Tetragonal ScAg2O4 from first principles

This crystal was built from ScCu2O4 (I41/a) by replacing Cu by Ag.

Method
We optimised the atoms and lattice with plane-wave r2SCAN in VASP, keeping the symmetry. For comparison we relaxed it with the machine-learned potential MACE-MPA-0.

Computing times, on virtual CPUs of a shared Intel Xeon server
Method | k-points | One run
r2SCAN (VASP) | 9×9×9 | 7.3 min on 16 CPUs
v2-sregTM (VASP) | 9×9×9 | 4.9 min on 12 CPUs
MACE-MPA-0 | n/a | under 1 s on 1 CPU
One run is the wall time to compute the 14-atom cell from scratch, at fixed geometry with those k-points, plus any analysis of its bands, orbitals and charges, which differs between methods.

The density of states is a broadened average over interpolated bands, and can be 20% or more from the value at the Fermi level itself. A review of the runs doubts the density of states, as a missing or small moment may come from starting with too little spin, or none.

Properties
Property | Method and value
Formation energy (eV/atom) | r2SCAN gives −1.415, MACE-MPA-0 gives −1.375
Volume per atom (Å³) | r2SCAN gives 11.56, MACE-MPA-0 gives 11.79
Bulk modulus (GPa) | MACE-MPA-0 gives 143
Density of states within 0.4 eV of E_F (states/eV per atom) | r2SCAN gives 0.51

It has no band gap in r2SCAN, and the states at the Fermi level are mainly O p and Ag d.

Stability
At 0 K, MACE-MPA-0 finds no imaginary vibration at the zone centre.

Structure
{"space_group": "I41/a (No. 88, origin choice 1)", "abc_angstrom": [5.744, 5.744, 9.811], "angles": [90, 90, 90], "sites": [["O", "16f", 0.3303, 0.3323, 0.1925], ["Sc", "4b", 0, 0, 0.5], ["Ag", "8c", 0, 0.25, 0.125]]}